Computed properties of CaRuO2Se (P4/mmm)

CaRuO2Se was derived from SrRuO2S (P4/mmm; itself made from SrRuO3 by substitution) by replacing Sr by Ca, then replacing S by Se.

Method
We optimised the atoms and lattice with plane-wave PBE in VASP, keeping the symmetry. For comparison we relaxed it with the machine-learned potential SevenNet-l3i5.

Computing times, on virtual CPUs of a shared server
Method | k-points | One run
PBE (VASP) | 9×9×7 | 3.7 min on 2 CPUs
SevenNet-l3i5 | n/a | under 1 s on 1 CPU
One run is the wall time to compute the 5-atom cell from scratch, at fixed geometry with those k-points, plus any analysis of its bands, orbitals and charges, which differs between methods.

A machine-learned potential finds that this structure, once disturbed, distorts and gains at least 186 meV per atom. The density of states is a broadened average over interpolated bands, and can be 20% or more from the value at the Fermi level itself. In a related crystal, the spin moment per atom still moved on a denser k-mesh. Bulk CaRuO2Se was computed with parallel spins. At its relaxed geometry under PBE, one antiparallel start ends within 15 meV per magnetic atom, so the true order is left open.

Properties
Property | PBE | SevenNet-l3i5
Formation energy (eV/atom) | −1.177 | −1.144
Spin moment per atom (μB) | 0.12 | n/a
Volume per atom (Å³) | 16.27 | 16.28
Bulk modulus (GPa) | n/a | 102
Density of states at E_F (states/eV per atom) | 0.57 | n/a

It has no band gap in PBE, and the states at the Fermi level are mainly Ru d and O p.

Stability
At 0 K, SevenNet-l3i5 finds it unstable, with imaginary vibration at the zone centre (down to 155i cm⁻¹).

Structure
The crystal is tetragonal (P4/mmm). Its primitive cell in extended XYZ format, in Å:
5
Lattice="3.9138 0 0 0 3.9138 0 0 0 5.3112" pbc="T T T"
O 1.957 0 0
O 0 1.957 0
Se 0 0 2.656
Ca 1.957 1.957 2.656
Ru 0 0 0